Magnetic moments of Rb2TlVO4 (P21/m)

The starting structure is that of Cs2NaVO4 (P21/m), with Na replaced by Tl, and Cs replaced by Rb.

VASP relaxed the atoms and the lattice in PBE+U, with PBE PAW potentials (O, V_pv, Rb_sv, Tl_d), a 520 eV cutoff, Gaussian smearing of 0.05 eV, U = 3.25 eV on V d and 3×4×3 k-points along the computed cell's own vectors. r2SCAN was run once at that geometry, with no U, from the same starting spins. The spins are collinear and spin–orbit coupling is left out, so no moment has an orbital part. An atom's moment is the part within a sphere round it, so the atoms' moments needn't add up to the cell's.

Computing times, on virtual CPUs of a shared Intel Xeon server
Method | k-points | Work | Runs | Total CPU time
PBE+U (VASP) | 3×4×3 | 1 cell of 16 atoms, relaxed | 3 | 41 min
r2SCAN (VASP) | 3×4×3 | 1 cell of 16 atoms, fixed geometry | 1 | 38 min
A total includes any relaxation, mostly from another method's geometry, and further runs for band edges, spin states, other properties or references, whose cells and meshes can differ.

The atoms moved far, or the cell changed much in shape, as it relaxed. So its bonds may not be those of the starting structure. The PBE+U formation energy is against the pure elements, each relaxed by the same method but with no U on V. It includes the fitted corrections of Wang et al. (2021) that the Materials Project uses: −0.687 eV for each O and −1.700 eV for each V. In a test on known compounds, such values lay typically 0.05 eV per atom from measured enthalpies, and over 0.18 in one case of ten. It doesn't show whether the crystal is stable against other compounds.

Property | Method and value
Net spin moment of the 16-atom cell | PBE+U gives 0.00 μB, r2SCAN gives 0.01 μB
Formation energy | PBE+U gives −2.099 eV/atom
Volume | PBE+U gives 21.59 Å³ per atom

In PBE+U the state given has no atom with a moment of 0.1 μB or more, and a gap at the computed k-points. Its spins started with sizes of 3 μB on V. The crystal was first relaxed from a start with parallel spins, and one other pattern of signs was then tried at that geometry. That ended with much the same moments as the first. An order that wasn't tried may lie lower. The relaxation kept the symmetry of the atoms and their starting spins. Any distortions of under 0.02 Å were then averaged out.

The crystal is monoclinic (P21/m). Its 16-atom cell in JSON:
{"lattice_angstrom": [[7.8737, 0.0, 1.3675], [0.0, 6.169, 0.0], [1.2606, 0.0, 7.33]], "species": ["O", "O", "O", "O", "O", "O", "O", "O", "V", "V", "Rb", "Rb", "Rb", "Rb", "Tl", "Tl"], "fractional": [[0.2627, 0.9838, 0.2388], [0.7373, 0.4838, 0.7612], [0.7373, 0.0162, 0.7612], [0.2627, 0.5162, 0.2388], [0.4717, 0.25, 0.6652], [0.8301, 0.25, 0.4096], [0.5283, 0.75, 0.3348], [0.1699, 0.75, 0.5904], [0.3091, 0.75, 0.3502], [0.6909, 0.25, 0.6498], [0.8589, 0.75, 0.4035], [0.1411, 0.25, 0.5965], [0.5834, 0.25, 0.1909], [0.4166, 0.75, 0.8091], [0.1121, 0.25, 0.1088], [0.8879, 0.75, 0.8912]]}

Spin moments in μB, in the same order of atoms:
PBE+U: 0.00 0.00 0.00 0.00 0.00 0.00 0.00 0.00 0.00 0.00 0.00 0.00 0.00 0.00 0.00 0.00
r2SCAN: 0.00 0.00 0.00 0.00 0.00 0.00 0.00 0.00 0.00 0.00 0.00 0.00 0.00 0.00 0.00 0.00